Relaxed structures: Sn5S6

Films of Sn5S6 with (010) faces were cut to different thicknesses. Each has the bulk's composition, and bare surfaces. The in-plane lattice was held at the bulk's, and all atoms relaxed.

Sn5S6 (C2/m), relaxed in PBEsol (our DFT code):
{"group": "C2/m", "cell": {"a": 7.21, "b": 11.235, "c": 7.005, "beta": 105.71}, "sites": [["S", "4i", 0.1983, 0, 0.7302], ["S", "8j", 0.2148, 0.1647, 0.2156], ["Sn", "2a", 0, 0, 0], ["Sn", "4g", 0, 0.3405, 0], ["Sn", "4h", 0, 0.1713, 0.5]]}

Sn5S6 (C2/m), relaxed in BEEF-vdW (VASP):
{"group": "C2/m", "cell": {"a": 7.647, "b": 11.563, "c": 7.185, "beta": 104.19}, "sites": [["S", "4i", 0.1864, 0, 0.727], ["S", "8j", 0.1996, 0.1608, 0.2004], ["Sn", "2a", 0, 0, 0], ["Sn", "4g", 0, 0.334, 0], ["Sn", "4h", 0, 0.1659, 0.5]]}

Sn5S6 (C2/m), relaxed in r2SCAN+rVV10 (our DFT code):
{"group": "C2/m", "cell": {"a": 7.458, "b": 11.122, "c": 7.061, "beta": 103.26}, "sites": [["S", "4i", 0.1878, 0, 0.721], ["S", "8j", 0.2007, 0.1634, 0.2], ["Sn", "2a", 0, 0, 0], ["Sn", "4g", 0, 0.3409, 0], ["Sn", "4h", 0, 0.171, 0.5]]}

The (010) surface of Sn5S6 (C2/m), 5.6 Å film, relaxed in r2SCAN (our DFT code):
11
Lattice="7.0975 0.1392 0 -1.8416 7.3364 0 0 0 16.8481" pbc="T T F"
Sn 2.628 3.738 6.495
S 5.389 2.202 6.557
S -0.133 5.273 6.557
Sn 0 0 7.001
S 1.467 2.418 8.424
Sn -0.921 3.668 8.424
S 3.789 5.058 8.424
Sn 0 0 9.847
S 5.389 2.202 10.291
S -0.133 5.273 10.291
Sn 2.628 3.738 10.353

The (010) surface of Sn5S6 (C2/m), 5.6 Å film, relaxed in PBEsol (our DFT code):
11
Lattice="7.005 0.0004 0 -1.9533 6.9403 0 0 0 16.8481" pbc="T T F"
Sn 2.526 3.47 6.637
Sn 0 0 6.672
S 4.953 1.986 6.679
S 0.099 4.954 6.679
S 1.205 1.821 8.424
Sn -0.977 3.47 8.424
S 3.847 5.119 8.424
Sn 0 0 10.176
S 4.953 1.986 10.169
Sn 2.526 3.47 10.211
S 0.099 4.954 10.169

The (010) surface of Sn5S6 (C2/m), 5.6 Å film, relaxed in BEEF-vdW (VASP):
11
Lattice="7.1851 0.0658 0 -1.9413 7.3961 0 0 0 16.8481" pbc="T T F"
S 5.417 2.139 6.531
Sn 2.622 3.731 6.463
S -0.173 5.323 6.531
Sn 0 0 6.956
S 1.452 2.403 8.424
Sn -0.971 3.698 8.424
S 3.792 5.059 8.424
Sn 0 0 9.892
S 5.417 2.139 10.318
S -0.173 5.323 10.318
Sn 2.622 3.731 10.385

The (010) surface of Sn5S6 (C2/m), 5.6 Å film, relaxed in r2SCAN+rVV10 (our DFT code):
11
Lattice="7.0604 0.1272 0 -1.8423 7.2264 0 0 0 16.8481" pbc="T T F"
Sn 2.609 3.677 6.491
S 5.319 2.156 6.565
S -0.101 5.197 6.565
Sn 0 0 7.001
S 1.456 2.353 8.424
Sn -0.921 3.613 8.424
S 3.762 5.001 8.424
Sn 0 0 9.847
S 5.319 2.156 10.283
S -0.101 5.197 10.283
Sn 2.609 3.677 10.357

The (010) surface of Sn5S6 (C2/m), 11.2 Å film, relaxed in r2SCAN (our DFT code):
22
Lattice="7.0975 0.1392 0 -1.8416 7.3364 0 0 0 22.4668" pbc="T T F"
Sn 2.628 3.738 6.485
S 5.1 2.123 6.84
S 0.156 5.352 6.84
Sn 0 0 7.274
Sn -0.921 3.668 8.214
S 1.415 2.348 8.347
S 3.841 5.128 8.347
Sn 0 0 10.325
S 5.164 2.355 10.348
Sn 2.628 3.738 10.304
S 0.092 5.12 10.348
S 1.012 1.452 12.119
Sn -0.921 3.668 12.141
S 4.244 6.023 12.119
Sn 3.549 0.07 12.162
S 4.761 1.459 14.12
S 0.494 6.016 14.12
Sn 0 0 14.253
Sn -0.921 3.668 15.193
S 1.077 1.684 15.627
S 4.179 5.791 15.627
Sn 3.549 0.07 15.981

The (010) surface of Sn5S6 (C2/m), 11.2 Å film, relaxed in PBEsol (our DFT code):
22
Lattice="7.005 0.0004 0 -1.9533 6.9403 0 0 0 22.4668" pbc="T T F"
Sn 2.526 3.47 6.473
S 4.897 1.82 6.848
S 0.155 5.12 6.848
Sn 0 0 7.079
Sn -0.977 3.47 8.23
S 1.32 2.115 8.334
S 3.731 4.825 8.334
Sn 0 0 10.243
S 4.975 2.03 10.37
Sn 2.526 3.47 10.37
S 0.076 4.911 10.37
Sn 3.502 0 12.097
S 1.053 1.441 12.097
S 3.999 5.5 12.097
Sn -0.977 3.47 12.224
S 4.708 1.355 14.133
S 0.344 5.585 14.133
Sn 0 0 14.237
Sn -0.977 3.47 15.388
S 1.132 1.65 15.618
S 3.92 5.29 15.618
Sn 3.502 0 15.994

The (010) surface of Sn5S6 (C2/m), 11.2 Å film, relaxed in BEEF-vdW (VASP):
22
Lattice="7.1851 0.0658 0 -1.9413 7.3961 0 0 0 22.4668" pbc="T T F"
Sn 2.622 3.731 6.375
S 5.137 2.053 6.723
S 0.106 5.409 6.723
Sn 0 0 7.148
Sn -0.971 3.698 8.112
S 1.38 2.352 8.264
S 3.864 5.11 8.264
Sn 0 0 10.324
S 5.173 2.297 10.322
Sn 2.622 3.731 10.294
S 0.07 5.165 10.322
S 1.041 1.467 12.145
Sn -0.971 3.698 12.142
S 4.203 5.995 12.145
Sn 3.593 0.033 12.173
S 4.834 1.412 14.203
S 0.409 6.05 14.203
Sn 0 0 14.354
Sn -0.971 3.698 15.319
S 1.077 1.711 15.744
S 4.167 5.751 15.744
Sn 3.593 0.033 16.092

The (010) surface of Sn5S6 (C2/m), 11.2 Å film, relaxed in r2SCAN+rVV10 (our DFT code):
22
Lattice="7.0604 0.1272 0 -1.8423 7.2264 0 0 0 22.4668" pbc="T T F"
Sn 2.609 3.677 6.506
S 5.044 2.066 6.875
S 0.174 5.287 6.875
Sn 0 0 7.254
Sn -0.921 3.613 8.246
S 1.411 2.29 8.372
S 3.807 5.063 8.372
Sn 0 0 10.298
Sn 2.609 3.677 10.342
S 5.122 2.29 10.366
S 0.096 5.063 10.366
Sn 3.53 0.064 12.124
S 1.018 1.45 12.1
S 4.201 5.903 12.1
Sn -0.921 3.613 12.169
S 4.728 1.45 14.095
S 0.49 5.904 14.095
Sn 0 0 14.22
Sn -0.921 3.613 15.213
S 1.095 1.674 15.592
S 4.123 5.68 15.592
Sn 3.53 0.064 15.96

The (010) surface of Sn5S6 (C2/m), 16.9 Å film, relaxed in r2SCAN (our DFT code):
33
Lattice="7.0975 0.1392 0 -1.8416 7.3364 0 0 0 28.0854" pbc="T T F"
Sn 2.628 3.738 6.47
S 5.143 2.141 6.777
S 0.113 5.335 6.777
Sn 0 0 7.23
Sn -0.921 3.668 8.234
S 1.428 2.332 8.339
S 3.827 5.144 8.339
Sn 2.628 3.738 10.249
Sn 0 0 10.323
S 5.18 2.364 10.292
S 0.076 5.111 10.292
Sn 3.549 0.07 12.107
S 1.032 1.475 12.175
Sn -0.921 3.668 12.214
S 4.223 6.001 12.175
Sn 0 0 14.043
S 4.792 1.4 14.043
S 0.464 6.075 14.043
S 1.032 1.475 15.911
Sn -0.921 3.668 15.872
S 4.223 6.001 15.911
Sn 3.549 0.07 15.978
Sn 0 0 17.763
S 5.18 2.364 17.793
Sn 2.628 3.738 17.836
S 0.076 5.111 17.793
S 1.428 2.332 19.746
S 3.827 5.144 19.746
Sn -0.921 3.668 19.851
Sn 0 0 20.855
S 5.143 2.141 21.308
S 0.113 5.335 21.308
Sn 2.628 3.738 21.616

The (010) surface of Sn5S6 (C2/m), 16.9 Å film, relaxed in PBEsol (our DFT code):
33
Lattice="7.005 0.0004 0 -1.9533 6.9403 0 0 0 28.0854" pbc="T T F"
Sn 2.526 3.47 6.464
Sn 0 0 6.838
S 4.896 1.831 6.815
S 0.156 5.11 6.815
Sn -0.977 3.47 8.228
S 1.282 2.029 8.275
S 3.77 4.912 8.275
Sn 0 0 10.241
S 4.967 2.035 10.315
Sn 2.526 3.47 10.321
S 0.084 4.905 10.315
Sn 3.502 0 12.147
S 1.151 1.562 12.079
S 3.901 5.378 12.079
Sn -0.977 3.47 12.226
Sn 0 0 14.043
S 4.628 1.474 14.043
S 0.424 5.466 14.043
Sn 3.502 0 15.939
Sn -0.977 3.47 15.859
S 1.151 1.562 16.006
S 3.901 5.378 16.006
Sn 0 0 17.844
S 4.967 2.035 17.771
Sn 2.526 3.47 17.765
S 0.084 4.905 17.771
S 1.282 2.029 19.81
S 3.77 4.912 19.81
Sn -0.977 3.47 19.857
Sn 0 0 21.247
S 4.896 1.831 21.271
S 0.156 5.11 21.271
Sn 2.526 3.47 21.621

The (010) surface of Sn5S6 (C2/m), 16.9 Å film, relaxed in BEEF-vdW (VASP):
33
Lattice="7.1851 0.0658 0 -1.9413 7.3961 0 0 0 28.0854" pbc="T T F"
Sn 2.622 3.731 6.289
S 5.181 2.073 6.594
S 0.062 5.389 6.594
Sn 0 0 6.995
Sn -0.971 3.698 8.078
S 1.397 2.322 8.181
S 3.847 5.14 8.181
Sn 2.622 3.731 10.148
S 5.188 2.314 10.177
S 0.055 5.148 10.177
Sn 0 0 10.251
Sn 3.593 0.033 12.075
S 1.054 1.493 12.142
Sn -0.971 3.698 12.132
S 4.189 5.969 12.142
Sn 0 0 14.043
S 4.874 1.367 14.043
S 0.369 6.095 14.043
S 1.054 1.493 15.944
S 4.189 5.969 15.944
Sn 3.593 0.033 16.011
Sn -0.971 3.698 15.953
Sn 0 0 17.835
S 5.188 2.314 17.908
Sn 2.622 3.731 17.937
S 0.055 5.148 17.908
S 1.397 2.322 19.904
S 3.847 5.14 19.904
Sn -0.971 3.698 20.008
Sn 0 0 21.091
S 5.181 2.073 21.492
S 0.062 5.389 21.492
Sn 2.622 3.731 21.796

The (010) surface of Sn5S6 (C2/m), 16.9 Å film, relaxed in r2SCAN+rVV10 (our DFT code):
33
Lattice="7.0604 0.1272 0 -1.8423 7.2264 0 0 0 28.0854" pbc="T T F"
Sn 2.609 3.677 6.522
S 5.084 2.085 6.842
S 0.134 5.268 6.842
Sn 0 0 7.241
Sn -0.921 3.613 8.293
S 1.423 2.27 8.395
S 3.795 5.083 8.395
Sn 0 0 10.322
S 5.135 2.298 10.34
Sn 2.609 3.677 10.318
S 0.083 5.055 10.34
Sn 3.53 0.064 12.097
S 1.04 1.474 12.185
S 4.178 5.88 12.185
Sn -0.921 3.613 12.267
Sn 0 0 14.043
S 4.757 1.398 14.043
S 0.461 5.955 14.043
Sn -0.921 3.613 15.818
S 1.04 1.474 15.901
S 4.178 5.88 15.901
Sn 3.53 0.064 15.988
S 5.135 2.298 17.746
S 0.083 5.055 17.746
Sn 0 0 17.763
Sn 2.609 3.677 17.767
S 1.423 2.27 19.691
S 3.795 5.083 19.691
Sn -0.921 3.613 19.792
Sn 0 0 20.844
S 5.084 2.085 21.243
S 0.134 5.268 21.243
Sn 2.609 3.677 21.563
